Monoclinic Hf4AuZn from first principles

The starting structure is that of Hf2Au (I4/mmm), with half of the Au replaced by Zn in one ordered arrangement.

Method
We optimised the atoms and lattice with plane-wave PBEsol in GPAW, keeping the symmetry. For comparison we relaxed it with the machine-learned potential PET-OMat-S.

Computing times, on virtual CPUs of a shared server
Method | k-points | One run
PBEsol (GPAW) | 12×12×6 | 5.1 min on 8 CPUs
PET-OMat-S | n/a | under 1 s on 1 CPU
One run is the wall time to compute the 6-atom cell from scratch, at fixed geometry with those k-points, plus any analysis of its bands, orbitals and charges, which differs between methods.

The density of states is a broadened average over interpolated bands, and can be 20% or more from the value at the Fermi level itself.

Properties
Property | PBEsol | PET-OMat-S
Formation energy (eV/atom) | −0.325 | −0.318
Volume per atom (Å³) | 19.53 | 20.20
Bulk modulus (GPa) | n/a | 117
Density of states at E_F (states/eV per atom) | 0.56 | n/a

It has no band gap in PBEsol.

Stability
At 0 K, PET-OMat-S finds no imaginary vibration in a supercell of 12 atoms.

Structure
The crystal is monoclinic (C2/m). Its primitive cell in JSON:
{"lattice_angstrom": [[0.0, -3.2192, 0.0], [-5.9091, 1.6096, 0.0221], [1.7069, 0.0, -6.1653]], "species": ["Zn", "Hf", "Hf", "Hf", "Hf", "Au"], "fractional": [[0.0, 0.0, 0.5], [0.3395, 0.679, 0.6661], [0.6605, 0.321, 0.8266], [0.3395, 0.679, 0.1734], [0.6605, 0.321, 0.3339], [0.0, 0.0, 0.0]]}